Relaxed structures: Ba5Ag

Films of Ba5Ag were cut with (110) or (101) faces. Each has the bulk's composition, and bare surfaces. The in-plane lattice was held at the bulk's, and all atoms relaxed.

Ba5Ag (P4/mmm), relaxed in r2SCAN+SOC:
{"group": "P4/mmm", "cell": {"a": 4.225, "c": 18.362}, "sites": [["Ag", "1d", 0.5, 0.5, 0.5], ["Ba", "1a", 0, 0, 0], ["Ba", "2g", 0, 0, 0.3955], ["Ba", "2h", 0.5, 0.5, 0.1978]]}

The (110) surface of Ba5Ag (P4/mmm), 8.8 Å film, relaxed in r2SCAN:
18
Lattice="18.3584 0 0 0 5.9795 0 0 0 18.8597" pbc="T T F"
Ba 3.55 0 6.24
Ba 14.808 0 6.24
Ba 0 2.99 6.173
Ba 7.196 2.99 6.553
Ba 11.162 2.99 6.553
Ag 9.179 0 6.743
Ba 0 0 9.43
Ba 7.137 0 9.43
Ba 11.222 0 9.43
Ba 3.507 2.99 9.43
Ag 9.179 2.99 9.43
Ba 14.852 2.99 9.43
Ag 9.179 0 12.117
Ba 7.196 2.99 12.307
Ba 11.162 2.99 12.307
Ba 3.55 0 12.62
Ba 14.808 0 12.62
Ba 0 2.99 12.686

The (110) surface of Ba5Ag (P4/mmm), 8.8 Å film, relaxed in PBEsol:
18
Lattice="17.0503 0 0 0 5.8605 0 0 0 18.8597" pbc="T T F"
Ba 3.254 0 6.332
Ba 13.797 0 6.332
Ba 0 2.93 6.306
Ba 6.606 2.93 6.59
Ba 10.444 2.93 6.59
Ag 8.525 0 6.74
Ba 0 0 9.43
Ba 6.588 0 9.43
Ba 10.462 0 9.43
Ba 3.23 2.93 9.43
Ag 8.525 2.93 9.43
Ba 13.82 2.93 9.43
Ag 8.525 0 12.12
Ba 6.606 2.93 12.269
Ba 10.444 2.93 12.269
Ba 3.254 0 12.528
Ba 13.797 0 12.528
Ba 0 2.93 12.553

The (110) surface of Ba5Ag (P4/mmm), 8.8 Å film, relaxed in r2SCAN+SOC:
18
Lattice="18.3588 0 0 0 5.9776 0 0 0 18.8597" pbc="T T F"
Ba 3.551 0 6.24
Ba 14.807 0 6.24
Ba 0 2.989 6.175
Ba 7.197 2.989 6.554
Ba 11.162 2.989 6.554
Ag 9.179 0 6.745
Ba 0 0 9.43
Ba 7.138 0 9.43
Ba 11.221 0 9.43
Ba 3.507 2.989 9.43
Ag 9.179 2.989 9.43
Ba 14.851 2.989 9.43
Ag 9.179 0 12.115
Ba 7.197 2.989 12.306
Ba 11.162 2.989 12.306
Ba 3.551 0 12.62
Ba 14.807 0 12.62
Ba 0 2.989 12.685

The (101) surface of Ba5Ag (P4/mmm), 8.1 Å film, relaxed in r2SCAN:
12
Lattice="18.8375 0 0 0 4.2282 0 0 0 20.1646" pbc="T T F"
Ba 2.288 2.114 6.008
Ba 10.666 0 7.395
Ba 17.352 0 7.929
Ba 6.064 0 8.479
Ag 8.848 2.114 9.133
Ba 2.009 2.114 10.039
Ba 13.67 2.114 10.126
Ag 6.832 2.114 11.031
Ba 9.615 0 11.685
Ba 17.164 0 12.235
Ba 5.013 0 12.77
Ba 13.391 2.114 14.157

The (101) surface of Ba5Ag (P4/mmm), 8.1 Å film, relaxed in PBEsol:
12
Lattice="17.5466 0 0 0 4.144 0 0 0 20.1646" pbc="T T F"
Ba 2.265 2.072 6.144
Ba 10.129 0 6.952
Ba 16.209 0 8.044
Ba 6.054 0 8.451
Ag 8.778 2.072 9.112
Ba 12.27 2.072 10.022
Ba 2.335 2.072 10.142
Ag 5.827 2.072 11.053
Ba 8.551 0 11.714
Ba 15.943 0 12.121
Ba 4.476 0 13.212
Ba 12.34 2.072 14.021

The (101) surface of Ba5Ag (P4/mmm), 8.1 Å film, relaxed in r2SCAN+SOC:
12
Lattice="18.8375 0 0 0 4.2268 0 0 0 20.1646" pbc="T T F"
Ba 2.289 2.113 6.01
Ba 10.661 0 7.392
Ba 17.353 0 7.931
Ba 6.067 0 8.483
Ag 8.847 2.113 9.133
Ba 2.012 2.113 10.041
Ba 13.667 2.113 10.123
Ag 6.832 2.113 11.031
Ba 9.612 0 11.682
Ba 17.164 0 12.233
Ba 5.018 0 12.772
Ba 13.39 2.113 14.155
